W3TiAlMoN6 (Cm)

This crystal was modelled from WMoN2 (Cm; itself made from MoN by substitution) by replacing 33.3% of the Mo by Al in an ordered pattern, then replacing 50% of the Mo by Ti in an ordered pattern.

PBE: plane-wave DFT, gave the structure
PET-MAD-S 1.6: machine-learned potential, relaxed for itself

Computing times, on virtual CPUs of a shared Intel Xeon (Granite Rapids) server
Method | k-points | One run
PBE | 11×11×5 | 2.6 min on 2 CPUs
r2SCAN | 11×11×5 | 5.2 min on 4 CPUs
PET-MAD-S 1.6 | n/a | under 1 s on 1 CPU
One run is the wall time to compute the 12-atom cell from scratch, at fixed geometry with those k-points, plus any analysis of its bands, orbitals and charges, which differs between methods.

The density of states is a broadened average over interpolated bands, and can be 20% or more from the value at the Fermi level itself.

The crystal is monoclinic (Cm). Its primitive cell in POSCAR format:
W3TiAlMoN6
1.0
0 -2.8648 0
2.4947 1.4324 5.5997
-7.4478 0 0.0157
N Al Ti Mo W
6 1 1 1 3
Direct
0.5194 0.0388 0.813
0.1344 0.2689 0.5303
0.8619 0.7238 0.4754
0.4821 0.9642 0.1751
0.192 0.384 0.1432
0.8066 0.6133 0.8605
0.0028 0.0057 0.993
0.1672 0.3344 0.8448
0.4965 0.9929 0.4946
0.3232 0.6464 0.6559
0.6747 0.3493 0.3503
0.8391 0.6781 0.1639

Formation energy (eV/atom): PBE gives −0.547, PET-MAD-S 1.6 gives −0.720
Volume per atom (Å³): PBE gives 9.97, PET-MAD-S 1.6 gives 9.83
Bulk modulus (GPa): PET-MAD-S 1.6 gives 316
Density of states within 0.4 eV of E_F (states/eV per atom): PBE gives 0.36

It has no band gap in PBE.

At 0 K, PET-MAD-S 1.6 finds it unstable, with imaginary vibration in a supercell of 24 atoms (down to 185i cm⁻¹). Its PBE energy of mixing from W3AlMo2N6 and W3Ti2AlN6 in the Cm structure is +3 meV/atom.